Relaxed structures: Al3V3N8

In Al3V3N8, every V atom was replaced by Nb or Ta. Each began in the structure of Al3V3N8, and the atoms and the lattice relaxed within its symmetry.

Al3Ta3N8 (Pm), held on the lattice of Al3V3N8, relaxed in PBEsol:
{"group": "Pm", "cell": {"a": 7.483, "b": 3.176, "c": 7.79, "beta": 117.41}, "sites": [["Al", "1a", 0.6997, 0, 0.5774], ["Al", "1a", 0.8798, 0, 0.2043], ["Al", "1b", 0.5582, 0.5, 0.8318], ["N", "1a", 0.3742, 0, 0.3409], ["N", "1a", 0.6271, 0, 0.9754], ["N", "1a", 0.7565, 0, 0.3677], ["N", "1a", 0.9693, 0, 0.774], ["N", "1b", 0.009, 0.5, 0.2266], ["N", "1b", 0.2698, 0.5, 0.6586], ["N", "1b", 0.3397, 0.5, 0.0428], ["N", "1b", 0.6173, 0.5, 0.633], ["Ta", "1a", 0.4974, 0, 0.1562], ["Ta", "1b", 0.1145, 0.5, 0.7937], ["Ta", "1b", 0.2875, 0.5, 0.4175]]}
